Relaxed structures: PbBiGaTe4

In PbBiGaTe4, every Ga atom was replaced by Sc or In. Each began in the structure of PbBiGaTe4, and the atoms and the lattice relaxed within its symmetry.

PbBiScTe4 (I-4m2), unstable to distortion according to a learned potential, relaxed in PBEsol (GPAW):
{"group": "I-4m2", "cell": {"a": 6.143, "c": 12.38}, "sites": [["Bi", "2b", 0, 0, 0.5], ["Pb", "2a", 0, 0, 0], ["Sc", "2d", 0, 0.5, 0.75], ["Te", "4e", 0, 0, 0.2533], ["Te", "4f", 0, 0.5, 0.5163]]}

PbBiScTe4 (I-4m2), held on the lattice of PbBiGaTe4, relaxed in r2SCAN (VASP):
{"group": "I-4m2", "cell": {"a": 6.271, "c": 12.305}, "sites": [["Bi", "2b", 0, 0, 0.5], ["Pb", "2a", 0, 0, 0], ["Sc", "2d", 0, 0.5, 0.75], ["Te", "4e", 0, 0, 0.2533], ["Te", "4f", 0, 0.5, 0.5139]]}

PbBiScTe4 (I-4m2), held on the lattice of PbBiGaTe4, relaxed in PBEsol (GPAW):
{"group": "I-4m2", "cell": {"a": 6.162, "c": 12.211}, "sites": [["Bi", "2b", 0, 0, 0.5], ["Pb", "2a", 0, 0, 0], ["Sc", "2d", 0, 0.5, 0.75], ["Te", "4e", 0, 0, 0.2526], ["Te", "4f", 0, 0.5, 0.5134]]}
